Relaxed structures: Li2O

In Li2O, a fraction x of the O atoms was replaced by S. Every composition used one cell of 12 atoms with 4 of these sites, and the atoms and the lattice relaxed.

Li8SO3 (Pm-3m), relaxed in PBEsol (VASP):
{"group": "Pm-3m", "cell": {"a": 4.888}, "sites": [["Li", "8g", 0.2646, 0.2646, 0.2646], ["O", "3c", 0, 0.5, 0.5], ["S", "1a", 0, 0, 0]]}

Li4SO (P4/mmm), relaxed in PBEsol (VASP):
{"group": "P4/mmm", "cell": {"a": 3.605, "c": 5.266}, "sites": [["Li", "4i", 0, 0.5, 0.2811], ["O", "1d", 0.5, 0.5, 0.5], ["S", "1a", 0, 0, 0]]}

Li8S3O (Pm-3m), relaxed in PBEsol (VASP):
{"group": "Pm-3m", "cell": {"a": 5.407}, "sites": [["Li", "8g", 0.2665, 0.2665, 0.2665], ["O", "1b", 0.5, 0.5, 0.5], ["S", "3d", 0, 0, 0.5]]}
